Orthorhombic K2BaSi4 from first principles

This crystal was built from Na2BaSi4 (Ima2) by replacing Na by K.

How was it computed?
Structure relaxed by PBE in a DFT program. Also run on that structure: the hybrid HSE03. Relaxed separately: the machine-learned potential PET-OMat-S.

Computing times, on virtual CPUs of a shared Intel Xeon (Granite Rapids) server
Method | k-points | One run
PBE | 3×3×3 | 63 s on 2 CPUs
r2SCAN+D4 | 3×3×3 | 84 s on 4 CPUs
HSE03 | 2×2×2 | 8.7 min on 4 CPUs
PET-OMat-S | n/a | under 1 s on 1 CPU
One run is the wall time to compute the 28-atom cell from scratch, at fixed geometry with those k-points, plus any analysis of its bands, orbitals and charges, which differs between methods.

In PBE, the conduction edge lies off the points of symmetry and was only roughly located, which at times puts the electron mass 10% or more off. In PBE, the valence edge lies off the points of symmetry and was only roughly located, which at times puts the hole mass 10% or more off.

Where are the atoms?
data_K2BaSi4
_symmetry_space_group_name_H-M 'Ima2'
_symmetry_Int_Tables_number 46
_cell_length_a 10.037
_cell_length_b 19.198
_cell_length_c 8.97
_cell_angle_alpha 90
_cell_angle_beta 90
_cell_angle_gamma 90
loop_
_atom_site_label
_atom_site_fract_x
_atom_site_fract_y
_atom_site_fract_z
K1 0 0 0.4845
K2 0.5448 0.2305 0.0025
K3 0.75 0.1194 0.3277
Si1 0.25 0.1445 0.0595
Si2 0.1285 0.1586 0.2926
Si3 0.1271 0.6281 0.2077
Si4 0.25 0.0526 0.2422
Si5 0.25 0.52 0.234
Si6 0.25 0.6046 0.4322
Ba1 0 0 0.9873
Ba2 0.25 0.3283 0.1728

What is known of its stability?
At 0 K, PBE finds a vibration that is very soft or unstable.

What does the calculation predict?
Property | Method and value
Band gap (eV) | PBE gives 1.17, HSE03 gives 1.50
Formation energy (eV/atom) | PBE gives −0.173, PET-OMat-S gives −0.159
Volume per atom (Å³) | PBE gives 30.87, PET-OMat-S gives 31.10
Harmonic-mean electron mass (m_e) | PBE gives 0.752
Harmonic-mean hole mass (m_e) | PBE gives 1.07
Highest TO phonon at Γ (cm⁻¹) | PBE gives 482, PET-OMat-S gives 491

In PBE the gap is indirect; the valence edge is mainly Si p; the conduction edge is mainly Ba d and Si p.